Crystal record: AlGaGe2S6 (P312)

This crystal was built from InGeS3 (P-31m) by replacing In by Al, then replacing 50% of the Al by Ga in an ordered pattern.

We optimised the atoms and lattice with plane-wave HSE06+D3 in VASP, keeping the symmetry. For comparison we relaxed it with r2SCAN+D3(BJ) (VASP) and the machine-learned potential PET-MAD-S 1.6+D3(BJ).

Computing times, on virtual CPUs of a shared Intel Xeon server
Method | k-points | One run
HSE06+D3 (VASP) | 2×2×2 | 3.4 min on 2 CPUs
r2SCAN+D3(BJ) (VASP) | 5×5×4 | 4.8 min on 1 CPU
mBJ (VASP) | 5×5×4 | 3.6 min on 1 CPU
M06-SX (VASP) | 3×3×2 | 5.8 min on 4 CPUs
HSE06+BSE (VASP) | 6×6×5 | 45 min on 16 CPUs
PET-MAD-S 1.6+D3(BJ) | n/a | under 1 s on 1 CPU
One run is the wall time to compute the 10-atom cell from scratch, at fixed geometry with those k-points, plus any analysis of its bands, orbitals and charges, which differs between methods. Semilocal runs correct the energies, forces and stresses of HSE06+D3 (VASP) for a coarse k-mesh, and a single run's time leaves them out. The time of a method with +BSE in its name includes its semilocal bands and screening, but not the run whose gap it borrows.

The formation energy's elemental references include the S8 molecule. Optical values are for the mean permittivity over polarisations, from direct transitions, broadened by 0.1 eV or more, and lack excitons, local fields and phonons. They have a k-mesh of their own (8×8×6), which can leave them a few per cent off. For HSE06+D3 they come from its own bands, often on a coarser mesh. The onset of absorption is not the band gap. In tests on known crystals, it was typically 23% too low in PBEsol and 8% too low in r2SCAN, but 9% too high with the hybrid HSE06. In tests on transparent crystals, the index at 589 nm was typically 11% too high in PBEsol and 6% too high in r2SCAN, and 3 or 4% off with the hybrid HSE06. HSE06+D3 (VASP): In tests on layered crystals, this functional mostly had a layer's own lattice within 1%, but put the layers 2 to 3% too far apart. The HSE06+D3 k-mesh is coarse, which can put its gap about 0.1 eV off.

The crystal is trigonal (P312). Its primitive cell in extended XYZ format, in Å:
10
Lattice="6.0244 0 0 -3.0122 5.2173 0 0 0 6.581" pbc="T T T"
S 2.18 0.03 1.553
S 3.845 0.03 5.028
S 4.909 1.873 1.553
S 4.077 3.315 5.028
S 1.948 3.315 1.553
S 1.116 1.873 5.028
Ge 0 0 1.15
Ge 0 0 5.431
Ga 0 3.478 0
Al 3.012 1.739 0

Property | HSE06+D3 | r2SCAN+D3(BJ) | PET-MAD-S 1.6+D3(BJ)
Band gap (eV) | 2.27 | 1.56 | n/a
Formation energy (eV/atom) | n/a | −0.679 | −0.701
Volume per atom (Å³) | 20.69 | 20.25 | 20.09
Onset of strong absorption (10 per μm), in eV | 3.11 | 2.48 | n/a
Reflectance at 589 nm (%) | 21.3 | 27.0 | n/a
Refractive index at 589 nm | 2.71 | 3.16 | n/a

In HSE06+D3 the gap is indirect; the conduction edge is mainly Ga s and S p. Rev-vdW-DF2 in the program VASP disagrees on the reflectance at 589 nm, giving 34.9%. Excitons were added by the Bethe-Salpeter equation (HSE06+BSE, in VASP), on r2SCAN bands moved rigidly to the gap of HSE06+D3. The equation's k-mesh and limited bands can put its refractive index 5% off, or 10% near the absorption edge. HSE06's gap is often 1 to 3 eV too narrow in a wide-gap crystal, and about 1 eV in a thin film, which puts the excitons too low by as much, and an index up to 15% too high. In HSE06+BSE, the mean refractive index at 589 nm is 3.03.

At 0 K, PET-MAD-S 1.6+D3(BJ) finds no imaginary vibration in a supercell of 80 atoms.